Relaxed structures from a DFT study of C on Al's site in AlN (P63mc)

They can include metastable forms and reference structures, such as a clean host or a free molecule. Learned potentials proposed many of the starting structures, and made any amorphous part.

A periodic cell (Al31CN32, charge +1), relaxed in r2SCAN:
64
Lattice="7.7677 2.6908 -4.9791 -1.5535 8.0724 -4.9791 7.7677 2.6908 4.9791" pbc="T T T"
N 7.744 9.856 -8.054
N 4.652 9.845 -8.048
Al 6.207 8.941 -7.452
N 4.63 6.285 -5.569
N 9.285 8.925 -5.554
N 3.04 8.977 -5.555
N 10.886 11.697 -5.554
N 7.76 5.968 -5.466
N 6.212 8.911 -5.549
Al 4.701 4.524 -4.956
Al 6.19 7.107 -4.955
Al 9.325 7.119 -4.953
Al -0.073 7.192 -4.956
Al 3.075 7.183 -4.961
Al 4.64 9.857 -4.984
Al 7.747 9.863 -4.975
Al 10.862 9.863 -4.975
Al 12.471 12.565 -4.953
C 7.76 4.48 -4.946
N 7.759 4.48 -3.381
N 1.523 4.465 -3.06
N 4.651 4.487 -3.076
N 10.861 4.494 -3.074
N 3.087 7.175 -3.056
N 6.198 7.166 -3.075
N 9.326 7.176 -3.068
N 12.452 7.16 -3.056
N 13.998 9.837 -3.055
N 4.653 9.885 -3.061
N 7.748 9.891 -3.055
N 10.861 9.863 -3.076
Al 6.205 3.575 -2.559
Al 9.315 3.58 -2.554
Al 7.763 6.276 -2.557
Al 3.099 3.586 -2.488
Al 1.531 6.266 -2.481
Al 4.644 6.276 -2.469
Al 10.886 6.283 -2.472
Al 3.097 8.978 -2.481
Al 6.202 8.961 -2.489
Al 9.305 8.979 -2.483
Al 12.416 8.966 -2.49
Al 10.848 11.653 -2.484
N 6.233 3.58 -0.651
N 3.11 3.593 -0.588
N 9.305 3.586 -0.644
N 7.775 6.248 -0.648
N 4.654 6.271 -0.572
N 10.917 6.293 -0.569
N 6.203 8.946 -0.589
N 9.273 9.006 -0.576
N 1.277 1.045 -0.488
N 14.236 6.422 -0.491
Al 3.045 1.832 0.023
Al 4.676 4.473 0
Al 7.765 4.473 -0.025
Al 10.858 4.486 0.004
Al 6.223 7.15 0.001
Al 9.311 7.179 -0.003
N 7.76 4.479 1.85
N 10.835 4.473 1.924
Al 6.261 3.609 2.506
Al 9.26 3.613 2.51
Al 7.763 6.211 2.509

A periodic cell (Al31CN32, charge -1), relaxed in r2SCAN:
64
Lattice="7.7677 2.6908 -4.9791 -1.5535 8.0724 -4.9791 7.7677 2.6908 4.9791" pbc="T T T"
N 4.65 9.835 -8.064
N 7.74 9.867 -8.043
Al 6.198 8.943 -7.457
Al 3.071 8.979 -7.454
N 4.606 6.271 -5.575
N 6.213 8.892 -5.559
N 3.035 8.994 -5.554
N 10.823 11.589 -5.559
N 7.786 6.061 -5.499
N 9.286 8.883 -5.536
Al 6.209 7.064 -4.971
Al -0.107 7.247 -4.958
Al 3.061 7.197 -4.968
Al 7.753 9.831 -4.969
Al 10.836 9.813 -4.967
Al 4.641 9.855 -5.021
Al 12.371 12.534 -4.998
Al 9.344 7.015 -4.911
C 8.563 4.944 -4.686
N 7.906 4.565 -3.322
N 1.51 4.461 -3.062
N 4.656 4.497 -3.111
N 3.08 7.153 -3.065
N 6.211 7.157 -3.08
N 12.422 7.171 -3.118
N 4.651 9.843 -3.117
N 13.987 9.839 -3.057
N 7.744 9.887 -3.052
N 10.857 9.868 -3.064
N 10.902 4.49 -3.027
N 9.332 7.218 -3.022
Al 6.262 3.606 -2.695
Al 3.113 3.593 -2.513
Al 9.351 3.589 -2.497
Al 1.523 6.249 -2.459
Al 4.648 6.268 -2.491
Al 7.788 6.303 -2.498
Al 10.879 6.287 -2.458
Al 3.108 8.953 -2.478
Al 6.192 8.962 -2.495
Al 9.299 9 -2.46
Al 12.409 8.953 -2.492
N 6.259 3.583 -0.714
N 3.171 3.626 -0.645
N 9.295 3.562 -0.608
N 13.766 6.146 -0.628
N 4.654 6.278 -0.592
N 7.744 6.259 -0.606
N 10.795 6.283 -0.566
N 6.179 8.945 -0.591
N 9.243 9.023 -0.559
N 1.382 1.032 -0.521
Al 4.703 4.475 -0.048
Al 7.754 4.464 -0.007
Al 10.847 4.471 -0.005
Al 12.398 7.148 -0.028
Al 6.199 7.162 0.006
Al 9.266 7.195 0.013
Al 2.993 1.897 0.061
N 7.718 4.458 1.873
N 10.829 4.478 1.902
Al 9.247 3.619 2.527
Al 7.75 6.199 2.536
Al 6.182 3.558 2.55

A periodic cell (Al31CN32, atomic moments summing to 0.6 μB), relaxed in r2SCAN:
64
Lattice="7.7677 2.6908 -4.9791 -1.5535 8.0724 -4.9791 7.7677 2.6908 4.9791" pbc="T T T"
N 4.655 9.831 -8.065
N 7.74 9.873 -8.042
Al 6.203 8.939 -7.457
N 4.628 6.26 -5.571
N 6.233 8.884 -5.557
N 9.287 8.934 -5.555
N 3.073 8.968 -5.574
N 10.819 11.608 -5.561
N 7.86 6.033 -5.441
Al 6.209 7.068 -4.954
Al 3.082 7.175 -4.97
Al 4.665 9.848 -5.019
Al 10.851 9.838 -4.97
Al 7.748 9.855 -4.961
Al 12.374 12.546 -4.999
Al -0.103 7.237 -4.946
Al 9.366 7.155 -4.941
C 8.265 4.773 -4.762
N 7.885 4.554 -3.352
N 4.642 4.489 -3.095
N 10.89 4.498 -3.063
N 3.085 7.161 -3.071
N 6.209 7.158 -3.073
N 9.329 7.206 -3.057
N 12.421 7.168 -3.117
N 4.65 9.845 -3.121
N 10.862 9.857 -3.069
N 1.508 4.465 -3.049
N 13.998 9.83 -3.044
N 7.745 9.899 -3.038
Al 6.234 3.589 -2.666
Al 3.1 3.588 -2.496
Al 9.353 3.59 -2.506
Al 1.527 6.266 -2.48
Al 4.645 6.269 -2.486
Al 7.783 6.309 -2.508
Al 10.881 6.292 -2.465
Al 12.416 8.945 -2.491
Al 3.108 8.961 -2.479
Al 6.189 8.965 -2.491
Al 9.302 8.996 -2.463
Al 10.853 11.655 -2.495
N 6.251 3.577 -0.709
N 3.131 3.601 -0.6
N 9.289 3.575 -0.616
N 13.793 6.165 -0.626
N 4.652 6.275 -0.588
N 7.742 6.259 -0.617
N 10.795 6.287 -0.57
N 6.182 8.955 -0.587
N 9.247 9.027 -0.56
N 1.388 1.099 -0.462
Al 3.118 1.844 0.032
Al 4.697 4.474 -0.036
Al 7.748 4.471 -0.008
Al 10.843 4.481 0.002
Al 12.402 7.139 -0.023
Al 6.201 7.165 0.01
Al 9.265 7.193 0.015
N 7.719 4.456 1.877
N 10.831 4.474 1.921
Al 6.177 3.557 2.545
Al 9.246 3.63 2.531
Al 7.761 6.191 2.534

A periodic cell (Al77CN78, charge +1), relaxed in r2SCAN:
156
Lattice="10.8748 2.6908 4.9791 6.2141 5.3816 -9.9581 -1.5535 8.0724 9.9581" pbc="T T T"
Al 7.767 6.277 -7.536
N 4.683 6.291 -5.625
N 7.749 6.289 -5.629
N 10.883 6.282 -5.569
Al 4.664 4.49 -4.992
Al 6.216 7.171 -4.972
Al 9.317 7.174 -4.993
Al 12.441 7.181 -4.971
N 4.654 4.489 -3.088
N 7.763 4.49 -3.093
N 6.212 7.173 -3.079
N 9.312 7.175 -3.091
N 12.43 7.178 -3.077
N 15.541 7.174 -3.08
N 7.756 9.871 -3.082
N 10.878 9.864 -3.074
N 13.983 9.872 -3.078
Al 15.536 8.97 -2.554
Al 3.107 3.59 -2.49
Al 6.212 3.592 -2.491
Al 4.657 6.278 -2.484
Al 7.768 6.276 -2.482
Al 10.87 6.283 -2.498
Al 13.977 6.277 -2.483
Al 6.21 8.967 -2.486
Al 9.315 8.97 -2.493
Al 12.426 8.966 -2.481
N 3.115 3.59 -0.59
N 6.214 3.592 -0.585
N 4.658 6.276 -0.587
N 7.769 6.277 -0.578
N 10.87 6.287 -0.598
N 13.979 6.279 -0.578
N 6.21 8.968 -0.589
N 9.308 8.979 -0.585
N 12.428 8.968 -0.58
N 4.655 11.645 -0.593
N 7.724 11.703 -0.584
N 10.858 11.669 -0.583
N 13.973 11.661 -0.587
N 1.289 1.045 -0.495
Al 3.053 1.828 0.015
Al 1.56 4.421 0.015
Al 4.668 4.489 0.008
Al 7.774 4.481 0.011
Al 10.87 4.486 -0.038
Al 3.094 7.152 0.003
Al 6.212 7.175 0.005
Al 9.323 7.178 0.011
Al 12.419 7.171 0.01
Al 4.653 9.848 0.004
Al 7.752 9.881 0.005
Al 10.869 9.872 0.002
Al 13.988 9.864 -0.012
Al 6.152 12.577 0.015
Al 9.301 12.564 0.008
Al 12.417 12.561 0.007
N 0 1.792 1.596
N 10.87 4.485 1.849
N 3.104 1.799 1.897
N 1.56 4.475 1.898
N 4.673 4.48 1.909
N 7.793 4.476 1.931
N 3.102 7.168 1.904
N 6.216 7.173 1.904
N 9.338 7.158 1.929
N 12.406 7.155 1.928
N 4.658 9.859 1.903
N 7.774 9.862 1.906
N 10.875 9.866 1.904
N 13.977 9.854 1.892
N 6.207 12.552 1.897
N 9.319 12.557 1.904
N 12.43 12.566 1.907
N 15.536 12.553 1.889
Al 3.12 3.591 2.5
Al 6.23 3.585 2.498
Al 9.372 3.616 2.502
Al 10.872 6.219 2.502
Al 1.55 6.276 2.496
Al 4.662 6.278 2.495
Al 7.765 6.28 2.494
Al 3.102 8.965 2.497
Al 6.215 8.966 2.494
Al 9.33 8.96 2.494
Al 12.42 8.957 2.49
Al 4.659 11.646 2.498
Al 7.771 11.655 2.491
Al 10.877 11.661 2.493
Al 13.98 11.652 2.484
Al 9.324 14.35 2.49
Al 12.43 14.362 2.492
N 0.003 3.558 4.333
N 3.123 3.59 4.39
N 6.279 3.595 4.4
N 1.545 6.273 4.397
N 4.662 6.275 4.394
N 7.762 6.281 4.391
N 9.345 8.913 4.397
N 12.405 8.909 4.394
N 3.1 8.966 4.401
N 6.214 8.968 4.393
N 13.975 11.642 4.386
N 4.659 11.655 4.388
N 7.773 11.651 4.389
N 10.884 11.657 4.395
N 12.464 14.396 4.395
N 9.579 3.734 4.484
N 10.875 5.977 4.485
Al 1.554 4.476 4.969
Al 4.686 4.483 4.985
Al 7.821 4.52 4.999
C 10.874 4.483 5.005
Al 9.315 7.114 4.999
Al 3.104 7.169 4.986
Al 6.207 7.179 4.985
Al 7.777 9.847 4.98
Al 1.545 9.862 4.991
Al 4.657 9.862 4.988
Al 10.877 9.854 4.985
Al 6.213 12.558 4.963
Al 9.325 12.555 4.982
Al 12.44 12.57 4.977
Al 14.035 15.269 4.996
N -0.013 7.201 6.908
N 3.099 7.174 6.887
N 6.209 7.176 6.885
N 9.316 7.169 6.881
N 1.523 9.86 6.91
N 4.647 9.865 6.891
N 7.765 9.858 6.879
N 10.874 9.861 6.881
N 9.321 12.556 6.881
N 12.431 12.561 6.876
Al 10.875 6.274 7.404
Al 1.541 6.288 7.469
Al 4.654 6.278 7.474
Al 7.756 6.284 7.48
Al -0.057 8.999 7.479
Al 3.089 8.967 7.473
Al 6.207 8.971 7.476
Al 9.319 8.973 7.476
Al 7.762 11.658 7.458
Al 10.878 11.659 7.464
N 3.041 8.977 9.376
N 6.197 8.975 9.38
N 9.316 8.966 9.38
N 7.76 11.658 9.358
N 10.875 11.658 9.364
Al 9.323 7.165 9.943
Al 4.633 9.869 9.958
Al 7.759 9.874 9.967
Al 10.87 9.872 9.969
N 4.657 9.868 11.859
N 7.77 9.891 11.885
Al 9.316 8.961 12.445

A periodic cell (Al77CN78, charge -1), relaxed in r2SCAN:
156
Lattice="10.8748 2.6908 4.9791 6.2141 5.3816 -9.9581 -1.5535 8.0724 9.9581" pbc="T T T"
Al 7.814 6.299 -7.476
N 4.7 6.306 -5.687
N 7.768 6.28 -5.58
N 10.876 6.258 -5.55
Al 4.674 4.513 -5.036
Al 6.218 7.176 -4.991
Al 9.327 7.175 -4.98
Al 12.431 7.172 -4.984
N 4.675 4.506 -3.13
N 7.771 4.489 -3.091
N 6.218 7.182 -3.092
N 9.318 7.181 -3.078
N 12.431 7.178 -3.08
N 15.545 7.161 -3.097
N 7.761 9.885 -3.064
N 10.868 9.876 -3.057
N 13.978 9.878 -3.097
Al 15.595 9.002 -2.697
Al 3.129 3.604 -2.507
Al 6.212 3.597 -2.501
Al 4.669 6.28 -2.494
Al 7.769 6.281 -2.489
Al 10.876 6.282 -2.495
Al 13.987 6.283 -2.497
Al 6.213 8.974 -2.484
Al 9.315 8.976 -2.477
Al 12.437 8.973 -2.495
N 3.195 3.639 -0.638
N 6.231 3.594 -0.602
N 4.681 6.293 -0.594
N 7.776 6.285 -0.59
N 10.869 6.279 -0.596
N 13.982 6.288 -0.593
N 6.216 8.979 -0.586
N 9.313 8.98 -0.573
N 12.43 8.969 -0.593
N 4.641 11.644 -0.588
N 7.717 11.714 -0.566
N 10.85 11.671 -0.574
N 13.974 11.665 -0.592
N 1.406 1.03 -0.519
Al 4.698 4.504 0.002
Al 7.776 4.484 0.002
Al 10.861 4.481 -0.002
Al 3.101 7.141 0.005
Al 6.226 7.186 0.005
Al 9.326 7.176 0.018
Al 12.42 7.172 0.004
Al 4.65 9.859 0
Al 7.757 9.896 0.008
Al 10.876 9.87 0.009
Al 14.005 9.858 -0.041
Al 6.129 12.63 0.017
Al 9.291 12.593 0.014
Al 12.416 12.557 0.005
Al 3.005 1.908 0.067
Al 1.599 4.334 0.067
C 0.817 2.264 0.295
N 0.15 1.879 1.668
N 4.671 4.497 1.904
N 7.76 4.489 1.885
N 10.839 4.464 1.879
N 12.415 7.148 1.905
N 3.114 7.185 1.909
N 6.22 7.179 1.904
N 9.343 7.152 1.928
N 10.883 9.847 1.91
N 13.988 9.846 1.876
N 4.667 9.865 1.902
N 7.777 9.863 1.911
N 12.424 12.54 1.901
N 6.213 12.574 1.91
N 9.326 12.554 1.914
N 15.534 12.55 1.898
N 3.159 1.808 1.958
N 1.588 4.524 1.959
Al 3.128 3.602 2.528
Al 6.221 3.589 2.503
Al 10.88 6.206 2.534
Al 1.562 6.301 2.513
Al 4.665 6.284 2.5
Al 7.77 6.266 2.496
Al 9.331 8.946 2.503
Al 12.436 8.936 2.507
Al 3.111 8.975 2.496
Al 6.218 8.968 2.495
Al 10.874 11.641 2.497
Al 13.979 11.642 2.483
Al 4.662 11.661 2.483
Al 7.769 11.661 2.49
Al 9.347 14.348 2.508
Al 12.433 14.341 2.499
Al 9.299 3.569 2.557
N 9.129 3.471 4.356
N 0 3.586 4.383
N 3.094 3.597 4.423
N 6.151 3.585 4.396
N 1.543 6.299 4.419
N 4.646 6.288 4.403
N 7.748 6.265 4.391
N 9.34 8.888 4.404
N 12.437 8.891 4.41
N 3.1 8.978 4.398
N 6.213 8.963 4.395
N 7.775 11.635 4.391
N 10.871 11.607 4.398
N 13.978 11.629 4.386
N 4.67 11.655 4.381
N 12.394 14.285 4.393
N 10.915 6.081 4.457
Al 13.944 15.241 4.949
Al 1.544 4.499 4.99
Al 4.643 4.494 5.001
Al 7.752 4.452 4.951
Al 9.343 7.059 4.996
Al 3.099 7.19 5.003
Al 6.212 7.168 4.987
Al 7.785 9.83 4.977
Al 10.891 9.804 4.986
Al 1.543 9.874 4.99
Al 4.658 9.866 4.984
Al 6.222 12.55 4.967
Al 9.33 12.533 4.981
Al 12.419 12.517 4.982
N -0.014 7.206 6.916
N 3.097 7.192 6.903
N 6.208 7.177 6.887
N 9.335 7.156 6.891
N 1.524 9.871 6.891
N 4.645 9.87 6.885
N 7.768 9.854 6.877
N 10.876 9.861 6.888
N 9.321 12.555 6.879
N 12.429 12.551 6.885
Al 1.536 6.303 7.492
Al 4.65 6.289 7.486
Al 7.765 6.274 7.466
Al 10.916 6.304 7.465
Al -0.062 9.012 7.516
Al 3.077 8.989 7.504
Al 6.202 8.97 7.472
Al 9.324 8.959 7.469
Al 7.766 11.653 7.459
Al 10.873 11.658 7.471
N 3.047 9.008 9.401
N 6.194 8.968 9.368
N 9.321 8.972 9.37
N 7.765 11.654 9.351
N 10.869 11.666 9.368
Al 9.316 7.177 9.955
Al 4.635 9.874 9.963
Al 7.755 9.864 9.959
Al 10.862 9.884 9.984
N 7.764 9.846 11.841
N 4.673 9.867 11.864
Al 9.308 8.97 12.454

A periodic cell (Al77CN78, atomic moments summing to 0.5 μB), relaxed in r2SCAN:
156
Lattice="10.8748 2.6908 4.9791 6.2141 5.3816 -9.9581 -1.5535 8.0724 9.9581" pbc="T T T"
Al 7.816 6.292 -7.489
N 4.701 6.301 -5.678
N 7.766 6.286 -5.598
N 10.867 6.268 -5.56
Al 4.672 4.507 -5.023
Al 6.22 7.178 -4.991
Al 9.322 7.181 -4.98
Al 12.426 7.175 -4.982
N 4.666 4.502 -3.112
N 7.771 4.493 -3.093
N 6.218 7.183 -3.093
N 9.317 7.183 -3.08
N 12.429 7.177 -3.078
N 15.543 7.161 -3.094
N 7.76 9.885 -3.067
N 10.868 9.873 -3.061
N 13.976 9.876 -3.093
Al 15.569 8.986 -2.662
Al 3.123 3.602 -2.492
Al 6.215 3.598 -2.503
Al 4.669 6.284 -2.492
Al 7.77 6.284 -2.487
Al 10.875 6.283 -2.491
Al 13.984 6.283 -2.492
Al 6.213 8.975 -2.483
Al 9.314 8.977 -2.476
Al 12.432 8.971 -2.492
N 3.151 3.616 -0.594
N 6.222 3.592 -0.603
N 4.673 6.29 -0.592
N 7.776 6.287 -0.587
N 10.87 6.281 -0.589
N 13.981 6.286 -0.584
N 6.215 8.981 -0.585
N 9.311 8.981 -0.572
N 12.432 8.967 -0.587
N 4.645 11.661 -0.589
N 7.719 11.725 -0.567
N 10.859 11.666 -0.58
N 13.98 11.665 -0.594
N 1.412 1.106 -0.464
Al 3.131 1.856 0.033
Al 1.616 4.476 0.033
Al 4.693 4.503 0.007
Al 7.773 4.486 0
Al 10.86 4.482 0
Al 3.114 7.173 0.004
Al 6.225 7.186 0.004
Al 9.328 7.177 0.021
Al 12.421 7.172 0.01
Al 4.654 9.871 0.001
Al 7.756 9.897 0.008
Al 10.877 9.869 0.005
Al 14.005 9.861 -0.04
Al 6.134 12.622 0.026
Al 9.308 12.574 0.011
Al 12.422 12.557 0.003
N 0.132 1.87 1.634
N 3.143 1.816 1.916
N 1.586 4.513 1.917
N 4.671 4.5 1.903
N 7.758 4.489 1.883
N 10.84 4.467 1.89
N 3.115 7.185 1.906
N 6.224 7.18 1.903
N 9.35 7.151 1.94
N 12.414 7.155 1.925
N 4.667 9.867 1.902
N 7.778 9.864 1.91
N 10.878 9.857 1.905
N 13.993 9.854 1.874
N 12.426 12.546 1.899
N 6.213 12.574 1.909
N 9.323 12.561 1.908
N 15.539 12.556 1.894
Al 3.131 3.607 2.515
Al 6.221 3.592 2.503
Al 9.292 3.568 2.549
Al 10.885 6.205 2.53
Al 1.563 6.301 2.51
Al 4.669 6.288 2.501
Al 7.771 6.264 2.497
Al 3.111 8.978 2.499
Al 6.219 8.969 2.496
Al 9.334 8.95 2.502
Al 12.434 8.96 2.483
Al 4.66 11.66 2.487
Al 7.772 11.659 2.492
Al 10.875 11.651 2.494
Al 13.983 11.652 2.479
Al 12.432 14.345 2.497
Al 9.342 14.353 2.502
N 9.148 3.486 4.355
N 0.004 3.582 4.364
N 3.093 3.599 4.406
N 6.156 3.587 4.395
N 1.544 6.294 4.411
N 4.652 6.288 4.401
N 7.763 6.263 4.392
N 9.352 8.889 4.405
N 12.436 8.945 4.388
N 3.1 8.978 4.402
N 6.219 8.963 4.394
N 7.775 11.639 4.391
N 10.868 11.626 4.394
N 13.982 11.649 4.383
N 4.668 11.657 4.383
N 12.394 14.298 4.391
N 10.985 6.052 4.513
Al 7.753 4.45 4.954
Al 1.546 4.496 4.988
Al 4.644 4.494 4.997
Al 9.338 7.073 5.006
Al 3.103 7.186 4.995
Al 6.218 7.168 4.984
Al 7.787 9.834 4.977
Al 10.881 9.837 4.987
Al 1.545 9.874 4.996
Al 4.664 9.866 4.98
Al 9.325 12.545 4.981
Al 12.42 12.531 4.984
Al 6.221 12.554 4.964
Al 13.943 15.249 4.951
C 11.383 4.779 5.192
N -0.011 7.217 6.926
N 3.1 7.185 6.894
N 6.212 7.176 6.884
N 9.334 7.16 6.889
N 1.528 9.87 6.91
N 4.654 9.872 6.88
N 7.774 9.857 6.876
N 10.879 9.865 6.886
N 9.322 12.558 6.88
N 12.429 12.554 6.887
Al 1.539 6.303 7.489
Al 4.655 6.285 7.479
Al 7.764 6.274 7.467
Al 10.911 6.313 7.45
Al -0.06 9.02 7.511
Al 3.097 8.979 7.477
Al 6.211 8.97 7.467
Al 9.327 8.965 7.471
Al 7.767 11.657 7.459
Al 10.874 11.662 7.474
N 3.088 8.985 9.377
N 6.209 8.967 9.363
N 9.329 8.973 9.371
N 7.764 11.657 9.353
N 10.871 11.669 9.374
Al 9.321 7.178 9.951
Al 4.664 9.873 9.96
Al 7.764 9.866 9.957
Al 10.867 9.887 9.986
N 7.764 9.85 11.841
N 4.669 9.87 11.859
Al 9.308 8.975 12.452

A periodic cell (Al31CN32, atomic moments summing to 0.6 μB), relaxed in r2SCAN:
64
Lattice="7.7677 2.6908 -4.9791 -1.5535 8.0724 -4.9791 7.7677 2.6908 4.9791" pbc="T T T"
N 4.667 9.864 -8.039
N 7.774 9.867 -8.048
Al 3.106 8.963 -7.454
Al 6.224 8.964 -7.447
N 7.773 5.959 -5.596
N 4.65 6.279 -5.554
N 6.232 8.897 -5.542
N 9.311 8.898 -5.545
N 3.045 8.956 -5.548
N 10.927 11.698 -5.545
C 7.773 4.477 -5.356
Al 4.751 4.508 -4.962
Al 6.233 7.077 -4.961
Al 9.312 7.081 -4.955
Al -0.06 7.224 -4.962
Al 4.642 9.82 -4.953
Al 10.881 9.858 -4.971
Al 12.5 12.606 -4.955
Al 3.095 7.176 -4.946
Al 7.779 9.828 -4.946
N 1.57 4.479 -3.055
N 4.686 4.469 -3.07
N 10.872 4.472 -3.069
N 6.235 7.153 -3.071
N 9.321 7.162 -3.06
N 4.668 9.846 -3.055
N 10.873 9.862 -3.071
N 3.117 7.164 -3.041
N 12.43 7.168 -3.046
N 7.767 9.854 -3.048
N 13.985 9.861 -3.046
N 7.778 4.473 -2.63
Al 3.126 3.586 -2.477
Al 1.553 6.265 -2.47
Al 4.683 6.26 -2.468
Al 10.881 6.264 -2.467
Al 6.22 8.945 -2.477
Al 3.113 8.968 -2.47
Al 9.322 8.964 -2.475
Al 12.426 8.966 -2.476
Al 6.231 3.577 -2.425
Al 9.329 3.578 -2.43
Al 7.78 6.261 -2.425
N 1.289 1.044 -0.616
N 3.107 3.579 -0.579
N 4.674 6.265 -0.568
N 10.94 6.289 -0.563
N 14.257 6.427 -0.616
N 6.216 8.966 -0.579
N 9.296 9.021 -0.569
N 6.161 3.522 -0.526
N 9.413 3.528 -0.529
N 7.793 6.348 -0.527
Al 7.783 4.47 -0.198
Al 3.031 1.813 0.017
Al 4.656 4.466 0.032
Al 10.908 4.484 0.034
Al 6.223 7.181 0.032
Al 9.346 7.206 0.026
N 7.774 4.474 1.754
N 10.88 4.483 1.931
Al 6.267 3.601 2.398
Al 9.28 3.605 2.405
Al 7.778 6.216 2.398

A periodic cell (Al31CN32, charge +1), relaxed in HSE06:
64
Lattice="7.7677 2.6908 -4.9791 -1.5535 8.0724 -4.9791 7.7677 2.6908 4.9791" pbc="T T T"
N 7.743 9.859 -8.056
N 4.652 9.848 -8.048
Al 6.207 8.942 -7.45
N 4.633 6.283 -5.564
N 9.286 8.925 -5.555
N 3.043 8.975 -5.555
N 10.884 11.694 -5.554
N 7.762 5.966 -5.465
N 6.213 8.91 -5.547
Al 4.7 4.518 -4.957
C 7.761 4.48 -4.951
Al 6.195 7.105 -4.957
Al 9.323 7.119 -4.955
Al -0.072 7.196 -4.959
Al 3.076 7.181 -4.96
Al 4.643 9.855 -4.982
Al 7.748 9.864 -4.975
Al 10.862 9.862 -4.974
Al 12.466 12.568 -4.955
N 7.757 4.479 -3.39
N 1.52 4.465 -3.061
N 4.652 4.486 -3.075
N 10.86 4.493 -3.077
N 3.088 7.176 -3.054
N 6.2 7.166 -3.076
N 9.324 7.176 -3.07
N 12.451 7.158 -3.055
N 13.998 9.839 -3.056
N 4.652 9.889 -3.06
N 7.747 9.89 -3.056
N 10.864 9.862 -3.075
Al 6.21 3.579 -2.556
Al 9.31 3.584 -2.557
Al 7.764 6.269 -2.558
Al 3.096 3.585 -2.49
Al 1.53 6.265 -2.482
Al 4.645 6.277 -2.467
Al 10.885 6.281 -2.471
Al 3.097 8.98 -2.481
Al 6.2 8.963 -2.488
Al 9.304 8.98 -2.484
Al 12.418 8.963 -2.488
Al 10.848 11.653 -2.484
N 3.111 3.592 -0.587
N 6.234 3.577 -0.646
N 9.307 3.585 -0.647
N 4.655 6.27 -0.57
N 7.775 6.251 -0.649
N 10.914 6.293 -0.569
N 6.201 8.949 -0.586
N 9.272 9.007 -0.576
N 1.278 1.047 -0.488
N 14.238 6.424 -0.483
Al 3.045 1.829 0.02
Al 4.678 4.473 0.001
Al 7.768 4.475 -0.029
Al 10.857 4.487 0.004
Al 6.223 7.151 0
Al 9.31 7.181 -0.004
N 7.758 4.478 1.847
N 10.834 4.473 1.924
Al 6.259 3.611 2.514
Al 9.259 3.612 2.511
Al 7.761 6.21 2.511

A periodic cell (Al31CN32, net moment 1 μB), relaxed in HSE06:
64
Lattice="7.7677 2.6908 -4.9791 -1.5535 8.0724 -4.9791 7.7677 2.6908 4.9791" pbc="T T T"
N 4.655 9.831 -8.065
N 7.74 9.873 -8.042
Al 6.203 8.939 -7.457
N 4.628 6.26 -5.571
N 6.233 8.884 -5.557
N 9.287 8.934 -5.555
N 3.073 8.968 -5.574
N 10.819 11.608 -5.561
N 7.86 6.033 -5.441
Al 6.209 7.068 -4.954
Al 3.082 7.175 -4.97
Al 4.665 9.848 -5.019
Al 10.851 9.838 -4.97
Al 7.748 9.855 -4.961
Al 12.374 12.546 -4.999
Al -0.103 7.237 -4.946
Al 9.366 7.155 -4.941
C 8.265 4.773 -4.762
N 7.885 4.554 -3.352
N 4.642 4.489 -3.095
N 10.89 4.498 -3.063
N 3.085 7.161 -3.071
N 6.209 7.158 -3.073
N 9.329 7.206 -3.057
N 12.421 7.168 -3.117
N 4.65 9.845 -3.121
N 10.862 9.857 -3.069
N 1.508 4.465 -3.049
N 13.998 9.83 -3.044
N 7.745 9.899 -3.038
Al 6.234 3.589 -2.666
Al 3.1 3.588 -2.496
Al 9.353 3.59 -2.506
Al 1.527 6.266 -2.48
Al 4.645 6.269 -2.486
Al 7.783 6.309 -2.508
Al 10.881 6.292 -2.465
Al 12.416 8.945 -2.491
Al 3.108 8.961 -2.479
Al 6.189 8.965 -2.491
Al 9.302 8.996 -2.463
Al 10.853 11.655 -2.495
N 6.251 3.577 -0.709
N 3.131 3.601 -0.6
N 9.289 3.575 -0.616
N 13.793 6.165 -0.626
N 4.652 6.275 -0.588
N 7.742 6.259 -0.617
N 10.795 6.287 -0.57
N 6.182 8.955 -0.587
N 9.247 9.027 -0.56
N 1.388 1.099 -0.462
Al 3.118 1.844 0.032
Al 4.697 4.474 -0.036
Al 7.748 4.471 -0.008
Al 10.843 4.481 0.002
Al 12.402 7.139 -0.023
Al 6.201 7.165 0.01
Al 9.265 7.193 0.015
N 7.719 4.456 1.877
N 10.831 4.474 1.921
Al 6.177 3.557 2.545
Al 9.246 3.63 2.531
Al 7.761 6.191 2.534

A periodic cell (Al31CN32, charge -1), relaxed in HSE06:
64
Lattice="7.7677 2.6908 -4.9791 -1.5535 8.0724 -4.9791 7.7677 2.6908 4.9791" pbc="T T T"
N 4.65 9.836 -8.066
N 7.74 9.871 -8.039
Al 6.198 8.944 -7.456
Al 3.071 8.98 -7.453
N 4.607 6.272 -5.572
N 6.214 8.89 -5.558
N 3.034 8.996 -5.553
N 10.821 11.582 -5.555
N 7.787 6.064 -5.5
N 9.286 8.882 -5.536
Al 6.21 7.063 -4.968
Al -0.106 7.248 -4.954
Al 3.061 7.199 -4.968
Al 7.754 9.827 -4.965
Al 10.836 9.808 -4.966
Al 4.641 9.854 -5.023
Al 12.367 12.535 -5.002
Al 9.345 7.012 -4.913
C 8.557 4.945 -4.688
N 7.905 4.561 -3.324
N 1.509 4.463 -3.066
N 4.658 4.495 -3.114
N 3.082 7.154 -3.065
N 6.214 7.155 -3.077
N 12.419 7.172 -3.121
N 4.655 9.842 -3.122
N 13.987 9.838 -3.053
N 10.858 9.869 -3.062
N 10.906 4.488 -3.026
N 9.33 7.218 -3.024
N 7.744 9.892 -3.047
Al 6.263 3.605 -2.694
Al 3.111 3.594 -2.516
Al 9.35 3.595 -2.493
Al 1.525 6.25 -2.459
Al 4.649 6.268 -2.492
Al 7.791 6.296 -2.5
Al 10.878 6.287 -2.458
Al 3.114 8.955 -2.474
Al 6.193 8.962 -2.495
Al 9.3 8.999 -2.461
Al 12.409 8.951 -2.492
N 6.26 3.581 -0.717
N 3.173 3.626 -0.647
N 9.297 3.559 -0.603
N 13.759 6.142 -0.636
N 4.656 6.277 -0.592
N 7.739 6.259 -0.606
N 10.789 6.285 -0.566
N 6.18 8.949 -0.589
N 9.242 9.027 -0.558
N 1.381 1.033 -0.515
Al 4.706 4.474 -0.049
Al 7.754 4.464 -0.011
Al 10.85 4.473 -0.006
Al 12.398 7.145 -0.034
Al 6.199 7.165 0.009
Al 9.262 7.198 0.009
Al 2.99 1.899 0.063
N 7.718 4.456 1.871
N 10.829 4.479 1.903
Al 6.177 3.556 2.546
Al 9.247 3.623 2.532
Al 7.753 6.197 2.535
